Relaxed structures: Tm2Si2O7

Films of Tm2Si2O7 with (110) faces were cut to different thicknesses. Each has the bulk's composition, and bare surfaces. The in-plane lattice was held at the bulk's, and all atoms relaxed.

Tm2Si2O7 (C2/m), spin-polarized, not the ground state, relaxed in PBEsol:
{"group": "C2/m", "cell": {"a": 6.756, "b": 8.979, "c": 4.724, "beta": 102.18}, "sites": [["O", "2c", 0, 0, 0.5], ["O", "4i", 0.1132, 0.5, 0.2847], ["O", "8j", 0.2356, 0.1507, 0.2188], ["Si", "4i", 0.2202, 0, 0.409], ["Tm", "4g", 0, 0.3089, 0]]}

Tm2Si2O7 (C2/m), spin-polarized, not the ground state, relaxed in r2SCAN:
{"group": "C2/m", "cell": {"a": 6.794, "b": 8.945, "c": 4.719, "beta": 102.1}, "sites": [["O", "2c", 0, 0, 0.5], ["O", "4i", 0.1166, 0.5, 0.2851], ["O", "8j", 0.2356, 0.1501, 0.2202], ["Si", "4i", 0.2189, 0, 0.4107], ["Tm", "4g", 0, 0.3082, 0]]}

The (110) surface of Tm2Si2O7 (C2/m), 5.3 Å film, spin-polarized, not the ground state, relaxed in PBEsol:
11
Lattice="4.7238 -0.0002 0 -0.7125 5.5732 0 0 0 17.115" pbc="T T F"
O 1.535 1.246 6.506
O 3.23 3.463 6.512
Tm -0.044 4.932 7.011
Si 2.281 2.425 7.336
O 1.192 3.478 8.068
O 3.074 1.659 8.558
O -0.481 5.413 9.047
Si 3.867 0.893 9.779
Tm 0.756 3.959 10.104
O -0.111 2.072 10.609
O 2.206 5.428 10.603

The (110) surface of Tm2Si2O7 (C2/m), 5.3 Å film, spin-polarized, not the ground state, relaxed in r2SCAN:
11
Lattice="4.7185 -0.0002 0 -0.7117 5.5709 0 0 0 17.115" pbc="T T F"
O 1.535 1.257 6.512
O 3.216 3.471 6.527
Tm -0.036 4.932 7.005
Si 2.279 2.426 7.341
O 1.187 3.472 8.075
O 3.071 1.658 8.558
O -0.476 5.416 9.04
Si 3.862 0.89 9.774
Tm 0.747 3.955 10.11
O -0.112 2.06 10.603
O 2.213 5.416 10.588
